Relaxed structures: ZrO2

In ZrO2, one Zr atom in 16 was replaced by Re or Pt. All runs used one cell of 48 atoms, in which the atoms and the lattice relaxed.

ZrO2 (P42/nmc), relaxed in r2SCAN+D3(BJ):
{"group": "P4_2/nmc", "origin": 2, "cell": {"a": 3.593, "c": 5.202}, "sites": [["O", "4d", 0.25, 0.25, 0.051], ["Zr", "2a", 0.25, 0.75, 0.25]]}

Re substituting for Zr in ZrO2 (P42/nmc), 1 in 16, spin-polarized, relaxed in HSE06:
{"group": "I-42m", "cell": {"a": 10.13, "c": 10.319}, "sites": [["O", "8i", 0.1185, 0.1185, 0.8994], ["O", "8i", 0.1227, 0.1227, 0.3971], ["O", "8i", 0.1287, 0.1287, 0.6486], ["O", "8i", 0.1291, 0.1291, 0.1441], ["O", "16j", 0.1214, 0.3767, 0.6013], ["O", "16j", 0.1298, 0.3679, 0.8506], ["Re", "2a", 0, 0, 0], ["Zr", "2b", 0, 0, 0.5], ["Zr", "4c", 0, 0.5, 0], ["Zr", "8i", 0.2488, 0.2488, 0.9996], ["Zr", "16j", 0.0012, 0.2485, 0.2497]]}

Re substituting for Zr in ZrO2 (P42/nmc), 1 in 16, spin-polarized, relaxed in PBEsol:
{"group": "I-42m", "cell": {"a": 10.121, "c": 10.27}, "sites": [["O", "8i", 0.1182, 0.1182, 0.8975], ["O", "8i", 0.122, 0.122, 0.3949], ["O", "8i", 0.1282, 0.1282, 0.1414], ["O", "8i", 0.1302, 0.1302, 0.6467], ["O", "16j", 0.1216, 0.3777, 0.6033], ["O", "16j", 0.1311, 0.3673, 0.8523], ["Re", "2a", 0, 0, 0], ["Zr", "2b", 0, 0, 0.5], ["Zr", "4c", 0, 0.5, 0], ["Zr", "8i", 0.249, 0.249, 0.9994], ["Zr", "16j", 0.0008, 0.2485, 0.2493]]}

Re substituting for Zr in ZrO2 (P42/nmc), 1 in 16, spin-polarized, relaxed in r2SCAN:
{"group": "I-42m", "cell": {"a": 10.17, "c": 10.384}, "sites": [["O", "8i", 0.1181, 0.1181, 0.9011], ["O", "8i", 0.1232, 0.1232, 0.3989], ["O", "8i", 0.1281, 0.1281, 0.6502], ["O", "8i", 0.1304, 0.1304, 0.1463], ["O", "16j", 0.1208, 0.3761, 0.6005], ["O", "16j", 0.1294, 0.3673, 0.8499], ["Re", "2a", 0, 0, 0], ["Zr", "2b", 0, 0, 0.5], ["Zr", "4c", 0, 0.5, 0], ["Zr", "8i", 0.2485, 0.2485, 0.0001], ["Zr", "16j", 0.0017, 0.2488, 0.2503]]}

Re substituting for Zr in ZrO2 (P42/nmc), 1 in 16, spin-polarized, relaxed in r2SCAN+D3(BJ):
{"group": "I-42m", "cell": {"a": 10.146, "c": 10.334}, "sites": [["O", "8i", 0.1182, 0.1182, 0.8999], ["O", "8i", 0.1227, 0.1227, 0.3974], ["O", "8i", 0.1289, 0.1289, 0.6489], ["O", "8i", 0.1299, 0.1299, 0.1447], ["O", "16j", 0.121, 0.3767, 0.6017], ["O", "16j", 0.1299, 0.3674, 0.851], ["Re", "2a", 0, 0, 0], ["Zr", "2b", 0, 0, 0.5], ["Zr", "4c", 0, 0.5, 0], ["Zr", "8i", 0.2488, 0.2488, 0], ["Zr", "16j", 0.0014, 0.2488, 0.2499]]}

Pt substituting for Zr in ZrO2 (P42/nmc), 1 in 16, relaxed in HSE06:
{"group": "C2", "cell": {"a": 14.242, "b": 10.527, "c": 10.135, "beta": 134.17}, "sites": [["O", "4c", 0.0883, 0.3355, 0.9687], ["O", "4c", 0.0952, 0.8435, 0.463], ["O", "4c", 0.1057, 0.0937, 0.984], ["O", "4c", 0.11, 0.5888, 0.4925], ["O", "4c", 0.1155, 0.5948, 0.0042], ["O", "4c", 0.1156, 0.9152, 0.2363], ["O", "4c", 0.1188, 0.1012, 0.4827], ["O", "4c", 0.1227, 0.4, 0.7609], ["O", "4c", 0.1249, 0.6633, 0.253], ["O", "4c", 0.1278, 0.1481, 0.7497], ["O", "4c", 0.1315, 0.8449, 0.9997], ["O", "4c", 0.1379, 0.6481, 0.7667], ["O", "4c", 0.1382, 0.3448, 0.5322], ["O", "4c", 0.1586, 0.901, 0.7822], ["O", "4c", 0.1593, 0.4206, 0.3134], ["O", "4c", 0.1628, 0.1766, 0.2615], ["Pt", "2a", 0, 0.209, 0], ["Zr", "2a", 0, 0.7571, 0], ["Zr", "2b", 0, 0.2476, 0.5], ["Zr", "2b", 0, 0.7253, 0.5], ["Zr", "4c", 0.0009, 0.5015, 0.7615], ["Zr", "4c", 0.0138, 0.9849, 0.7502], ["Zr", "4c", 0.233, 0.2565, 0.994], ["Zr", "4c", 0.2462, 0.4997, 0.7464], ["Zr", "4c", 0.2469, 0.7618, 0.4989], ["Zr", "4c", 0.249, 0.5182, 0.2597]]}

Pt substituting for Zr in ZrO2 (P42/nmc), 1 in 16, relaxed in PBEsol:
{"group": "C2", "cell": {"a": 14.245, "b": 10.411, "c": 10.141, "beta": 134.3}, "sites": [["O", "4c", 0.096, 0.3415, 0.9815], ["O", "4c", 0.101, 0.8477, 0.4704], ["O", "4c", 0.107, 0.0972, 0.9843], ["O", "4c", 0.1112, 0.5921, 0.4914], ["O", "4c", 0.115, 0.9142, 0.2354], ["O", "4c", 0.1193, 0.66, 0.246], ["O", "4c", 0.1216, 0.3962, 0.7598], ["O", "4c", 0.1225, 0.1434, 0.7448], ["O", "4c", 0.1257, 0.1024, 0.487], ["O", "4c", 0.1264, 0.5995, 0.0091], ["O", "4c", 0.1321, 0.849, 0.0006], ["O", "4c", 0.136, 0.6457, 0.7639], ["O", "4c", 0.14, 0.3458, 0.5365], ["O", "4c", 0.1519, 0.8949, 0.774], ["O", "4c", 0.1546, 0.4175, 0.3112], ["O", "4c", 0.1635, 0.1763, 0.2616], ["Pt", "2a", 0, 0.2125, 0], ["Zr", "2a", 0, 0.7607, 0], ["Zr", "2b", 0, 0.2483, 0.5], ["Zr", "2b", 0, 0.73, 0.5], ["Zr", "4c", 0.0042, 0.5041, 0.7649], ["Zr", "4c", 0.0126, 0.9866, 0.7482], ["Zr", "4c", 0.2346, 0.2533, 0.9924], ["Zr", "4c", 0.2456, 0.5003, 0.7457], ["Zr", "4c", 0.2465, 0.7588, 0.4957], ["Zr", "4c", 0.2483, 0.5101, 0.2597]]}

Pt substituting for Zr in ZrO2 (P42/nmc), 1 in 16, relaxed in r2SCAN:
{"group": "C2", "cell": {"a": 14.296, "b": 10.529, "c": 10.178, "beta": 134.25}, "sites": [["O", "4c", 0.0935, 0.3385, 0.9773], ["O", "4c", 0.0986, 0.8448, 0.4664], ["O", "4c", 0.1069, 0.0948, 0.9849], ["O", "4c", 0.1103, 0.59, 0.4923], ["O", "4c", 0.1158, 0.9152, 0.2363], ["O", "4c", 0.1206, 0.5962, 0.0062], ["O", "4c", 0.1222, 0.6622, 0.2498], ["O", "4c", 0.1222, 0.1007, 0.486], ["O", "4c", 0.1228, 0.3993, 0.7613], ["O", "4c", 0.1252, 0.1469, 0.748], ["O", "4c", 0.1313, 0.846, 0.9996], ["O", "4c", 0.137, 0.6482, 0.7651], ["O", "4c", 0.1384, 0.3448, 0.5335], ["O", "4c", 0.1539, 0.8988, 0.7766], ["O", "4c", 0.1564, 0.4192, 0.3115], ["O", "4c", 0.1623, 0.1759, 0.2624], ["Pt", "2a", 0, 0.2106, 0], ["Zr", "2a", 0, 0.7585, 0], ["Zr", "2b", 0, 0.2473, 0.5], ["Zr", "2b", 0, 0.729, 0.5], ["Zr", "4c", 0.0023, 0.5029, 0.7624], ["Zr", "4c", 0.0123, 0.9864, 0.7488], ["Zr", "4c", 0.2343, 0.255, 0.9937], ["Zr", "4c", 0.2456, 0.5002, 0.7458], ["Zr", "4c", 0.247, 0.7603, 0.4972], ["Zr", "4c", 0.2482, 0.5132, 0.2586]]}

Pt substituting for Zr in ZrO2 (P42/nmc), 1 in 16, relaxed in r2SCAN+D3(BJ):
{"group": "C2", "cell": {"a": 14.267, "b": 10.461, "c": 10.16, "beta": 134.29}, "sites": [["O", "4c", 0.0965, 0.3406, 0.9822], ["O", "4c", 0.1011, 0.8468, 0.4702], ["O", "4c", 0.1074, 0.096, 0.9854], ["O", "4c", 0.1109, 0.5917, 0.4916], ["O", "4c", 0.116, 0.9143, 0.2367], ["O", "4c", 0.1202, 0.6606, 0.247], ["O", "4c", 0.1223, 0.3978, 0.7606], ["O", "4c", 0.1232, 0.1453, 0.7463], ["O", "4c", 0.1248, 0.1013, 0.4881], ["O", "4c", 0.1249, 0.598, 0.0076], ["O", "4c", 0.1316, 0.8476, 0.0005], ["O", "4c", 0.1365, 0.6473, 0.7639], ["O", "4c", 0.1388, 0.3456, 0.5343], ["O", "4c", 0.1512, 0.8968, 0.7739], ["O", "4c", 0.1547, 0.4178, 0.3103], ["O", "4c", 0.1614, 0.1751, 0.2625], ["Pt", "2a", 0, 0.2119, 0], ["Zr", "2a", 0, 0.7596, 0], ["Zr", "2b", 0, 0.2478, 0.5], ["Zr", "2b", 0, 0.7309, 0.5], ["Zr", "4c", 0.0032, 0.5036, 0.7632], ["Zr", "4c", 0.0113, 0.9876, 0.7478], ["Zr", "4c", 0.2353, 0.2539, 0.9933], ["Zr", "4c", 0.2454, 0.5004, 0.7454], ["Zr", "4c", 0.2467, 0.7592, 0.4959], ["Zr", "4c", 0.2479, 0.51, 0.2581]]}
